Ta2GeSi3 (Cm)

Ta2GeSi3 was modelled from W2GeSi3 (Cm; itself made from WSi2 by substitution) by replacing W by Ta.

How was it computed?
Our DFT code relaxed the cell in r2SCAN, with our DFT code's soft PAW datasets, plane waves to 500 eV, Gaussian smearing of 0.1 eV. A copy was also relaxed with PBEsol (our DFT code).

Computing times, on virtual CPUs of a shared AMD EPYC server
Method | k-points | One run
r2SCAN (our DFT code) | 13×13×7 | 2.7 min on 1 CPU
PBEsol (our DFT code) | 13×13×7 | 1.7 min on 1 CPU
TM (VASP) | 13×13×7 | not given
r2SCAN+SOC (our DFT code) | 13×13×7 | 2.9 min on 2 CPUs
HSE06 (our DFT code) | 11×11×6 | 1.7 min on 6 CPUs
One run is the wall time to compute the 6-atom cell from scratch, at fixed geometry with those k-points, plus any analysis of its bands, orbitals and charges, which differs between methods.

The plasma energy is the unscreened one, from the bands' slopes on the Fermi surface, which was sampled on a fine grid of its own, and not on the k-mesh. It is not the plasmon's energy, which is shifted by transitions between bands. Among metals that have been measured, Drude fits to optical data mostly come within 10% of such values for simple and noble metals. They are up to about 40% lower for transition metals and their compounds, and lower still for strongly correlated ones. The mean over directions is a root mean square. Spin-orbit coupling can matter with Ta: in tests on metals with 5d elements, it lowered the plasma energy by 5% typically and 17% at most. The resistivity is only the part that phonons cause in a perfect, ordered crystal, by the Boltzmann equation with harmonic phonons and no thermal expansion. In tests, half of 74 compounds measured 1.1 to 2 times r2SCAN's value, or 1.2 to 2.1 times PBEsol's, in part from their defects. A quarter measured more, carbides often several times as much, and a few about a third less than was computed. Spin-orbit coupling is left out, and can matter with Ta: in tests with Ta, W, Re, Ir and Pt, leaving it out put the resistivity 4 to 36% low. The mean over directions is the inverse of the mean conductivity, and is near a polycrystal's value.

Where are the atoms?
The crystal is monoclinic, Cm (No. 8), with a = 8.860 Å, b = 3.296 Å, c = 6.595 Å, β = 111.8°. Its sites are Si 2a (0.666, 0, 0.827), 2a (0.333, 0, 0.667), 2a (0.667, 0, 0.339); Ge 2a (0.332, 0, 0.166); Ta 2a (0.001, 0, 0.997), 2a (0.001, 0, 0.504).

What does the calculation predict?
Method | Formation energy (eV/atom) | Volume per atom (Å³) | Resistivity from phonons at 300 K (mean over directions), in μΩ cm | Drude plasma energy (mean over directions), in eV
r2SCAN | −0.304 | 14.90 | 10.4 | 5.73
PBEsol | −0.439 | 14.76 | 10.3 | 5.57

It has no band gap in r2SCAN, and the states at the Fermi level are mainly Ta d. It has none in HSE06 either.

What is known of its stability?
At 0 K, r2SCAN finds no imaginary vibration in a supercell of 192 atoms.